Relaxed structures: YScO3

In YScO3, every Sc atom was replaced by Al or Lu. Each began in the structure of YScO3, and the atoms and the lattice relaxed within its symmetry.

YLuO3 (P63/mmc), relaxed in PBE (VASP):
{"group": "P6_3/mmc", "cell": {"a": 3.656, "c": 12.75}, "sites": [["Lu", "2c", "1/3", "2/3", 0.25], ["O", "2b", 0, 0, 0.25], ["O", "4f", "1/3", "2/3", 0.0789], ["Y", "2a", 0, 0, 0]]}

YAlO3 (P63/mmc), held on the lattice of YScO3, relaxed in PBE (VASP):
{"group": "P6_3/mmc", "cell": {"a": 3.582, "c": 12.39}, "sites": [["Al", "2c", "1/3", "2/3", 0.25], ["O", "2b", 0, 0, 0.25], ["O", "4f", "1/3", "2/3", 0.0927], ["Y", "2a", 0, 0, 0]]}
